Relaxed structures: SnO2

A uniaxial stress strained SnO2 along [110]. Positive strain is tensile. The atoms and the rest of the lattice relaxed, so that the only stress is the imposed one.

SnO2 (P42/mnm), relaxed in mBEEF (VASP):
{"group": "P4_2/mnm", "cell": {"a": 4.77, "c": 3.204}, "sites": [["O", "4f", 0.1941, 0.8059, 0.5], ["Sn", "2a", 0, 0, 0]]}

SnO2 (P42/mnm), -1.5% uniaxial strain along [110], relaxed in r2SCAN (VASP):
{"group": "Cmmm", "cell": {"a": 6.639, "b": 6.729, "c": 3.227}, "sites": [["O", "4g", 0.1938, 0.5, 0], ["O", "4j", 0, 0.1942, 0.5], ["Sn", "2a", 0, 0, 0], ["Sn", "2c", 0, 0.5, 0.5]]}

SnO2 (P42/mnm), -1.5% uniaxial strain along [110], relaxed in PBEsol (VASP):
{"group": "Cmmm", "cell": {"a": 6.649, "b": 6.736, "c": 3.237}, "sites": [["O", "4g", 0.1934, 0.5, 0], ["O", "4j", 0, 0.1938, 0.5], ["Sn", "2a", 0, 0, 0], ["Sn", "2c", 0, 0.5, 0.5]]}

SnO2 (P42/mnm), -1.5% uniaxial strain along [110], relaxed in mBEEF (VASP):
{"group": "Cmmm", "cell": {"a": 6.645, "b": 6.739, "c": 3.221}, "sites": [["O", "4g", 0.1937, 0.5, 0], ["O", "4j", 0, 0.1942, 0.5], ["Sn", "2a", 0, 0, 0], ["Sn", "2c", 0, 0.5, 0.5]]}

SnO2 (P42/mnm), -3% uniaxial strain along [110], relaxed in r2SCAN (VASP):
{"group": "Cmmm", "cell": {"a": 6.538, "b": 6.716, "c": 3.249}, "sites": [["O", "4g", 0.1932, 0.5, 0], ["O", "4j", 0, 0.1943, 0.5], ["Sn", "2a", 0, 0, 0], ["Sn", "2c", 0, 0.5, 0.5]]}

SnO2 (P42/mnm), -3% uniaxial strain along [110], relaxed in PBEsol (VASP):
{"group": "Cmmm", "cell": {"a": 6.548, "b": 6.721, "c": 3.26}, "sites": [["O", "4g", 0.1928, 0.5, 0], ["O", "4j", 0, 0.1939, 0.5], ["Sn", "2a", 0, 0, 0], ["Sn", "2c", 0, 0.5, 0.5]]}

SnO2 (P42/mnm), -3% uniaxial strain along [110], relaxed in mBEEF (VASP):
{"group": "Cmmm", "cell": {"a": 6.544, "b": 6.732, "c": 3.24}, "sites": [["O", "4g", 0.1931, 0.5, 0], ["O", "4j", 0, 0.1942, 0.5], ["Sn", "2a", 0, 0, 0], ["Sn", "2c", 0, 0.5, 0.5]]}

SnO2 (P42/mnm), -4.5% uniaxial strain along [110], relaxed in r2SCAN (VASP):
{"group": "Cmmm", "cell": {"a": 6.437, "b": 6.702, "c": 3.273}, "sites": [["O", "4g", 0.1923, 0.5, 0], ["O", "4j", 0, 0.1943, 0.5], ["Sn", "2a", 0, 0, 0], ["Sn", "2c", 0, 0.5, 0.5]]}

SnO2 (P42/mnm), -4.5% uniaxial strain along [110], relaxed in PBEsol (VASP):
{"group": "Cmmm", "cell": {"a": 6.446, "b": 6.705, "c": 3.285}, "sites": [["O", "4g", 0.1919, 0.5, 0], ["O", "4j", 0, 0.1938, 0.5], ["Sn", "2a", 0, 0, 0], ["Sn", "2c", 0, 0.5, 0.5]]}

SnO2 (P42/mnm), -4.5% uniaxial strain along [110], relaxed in mBEEF (VASP):
{"group": "Cmmm", "cell": {"a": 6.443, "b": 6.724, "c": 3.261}, "sites": [["O", "4g", 0.1923, 0.5, 0], ["O", "4j", 0, 0.1942, 0.5], ["Sn", "2a", 0, 0, 0], ["Sn", "2c", 0, 0.5, 0.5]]}

SnO2 (P42/mnm), -4.5% uniaxial strain along [110], other dimensions held, relaxed in r2SCAN (VASP):
{"group": "Cmmm", "cell": {"a": 6.437, "b": 6.74, "c": 3.208}, "sites": [["O", "4g", 0.1931, 0.5, 0], ["O", "4j", 0, 0.1951, 0.5], ["Sn", "2a", 0, 0, 0], ["Sn", "2c", 0, 0.5, 0.5]]}

SnO2 (P42/mnm), -4.5% uniaxial strain along [110], other dimensions held, relaxed in PBEsol (VASP):
{"group": "Cmmm", "cell": {"a": 6.446, "b": 6.75, "c": 3.217}, "sites": [["O", "4g", 0.1928, 0.5, 0], ["O", "4j", 0, 0.1948, 0.5], ["Sn", "2a", 0, 0, 0], ["Sn", "2c", 0, 0.5, 0.5]]}

SnO2 (P42/mnm), -4.5% uniaxial strain along [110], other dimensions held, relaxed in mBEEF (VASP):
{"group": "Cmmm", "cell": {"a": 6.443, "b": 6.746, "c": 3.204}, "sites": [["O", "4g", 0.1931, 0.5, 0], ["O", "4j", 0, 0.195, 0.5], ["Sn", "2a", 0, 0, 0], ["Sn", "2c", 0, 0.5, 0.5]]}
